InAl3P3Sb (Amm2)

This crystal was derived from GaAl3P3As (Amm2; itself made from AlP by substitution) by replacing As by Sb, then replacing Ga by In.

How was it computed?
We optimised the atoms and lattice with plane-wave r2SCAN in our DFT code, keeping the symmetry. For comparison we relaxed it with the hybrid HSE06 (VASP) and PBEsol (our DFT code).

Computing times, on virtual CPUs of a shared AMD EPYC server
Method | k-points | One run
r2SCAN (our DFT code) | 6×4×4 | 45 s on 1 CPU
r2SCAN (VASP) | 6×4×4 | not given
PBEsol (our DFT code) | 6×4×4 | 25 s on 1 CPU
r2SCAN+D3(BJ) (GPAW) | 6×4×4 | not given
M05-2X (VASP) | 4×2×2 | not given
HSE06 (VASP) | 4×3×3 | not given
One run is the wall time to compute the 8-atom cell from scratch, at fixed geometry with those k-points, plus any analysis of its bands, orbitals and charges, which differs between methods. Semilocal runs correct the energies, forces and stresses of HSE06 (VASP) for a coarse k-mesh, and a single run's time leaves them out.

Spin-orbit coupling is left out of the properties listed below, though the crystal holds Sb. The formation energy's elemental references include orthorhombic P. The HSE06 k-mesh is coarse, which can put its gap about 0.1 eV off.

Where are the atoms?
The crystal is orthorhombic (Amm2). Its primitive cell in POSCAR format:
InAl3P3Sb
1.0
4.0473 0 0
0 4.0926 5.743
0 -4.0926 5.743
Al P In Sb
3 3 1 1
Direct
0 0.492 0.0213
0.5 0.0014 0.0014
0 0.0213 0.492
0.5 0.6323 0.1069
0 0.1266 0.1266
0.5 0.1069 0.6323
0.5 0.4833 0.4833
0 0.6362 0.6362

What does the calculation predict?
Property | r2SCAN | HSE06 | PBEsol
Band gap (eV) | 0.25 | 0.52 | 0.00
Formation energy (eV/atom) | −0.452 | −0.433 | −0.301
Volume per atom (Å³) | 23.78 | 23.68 | 23.53
Bulk modulus (GPa) | n/a | n/a | 69

M05-2X typically makes a semiconductor's gap 2.1 eV too wide. The hybrid M05-2X in the program VASP disagrees on the band gap, giving 2.54 eV.

What is known of its stability?
At 0 K, r2SCAN finds no imaginary vibration at the zone centre, though SOGGA in the program VASP finds a vibration that is very soft or unstable.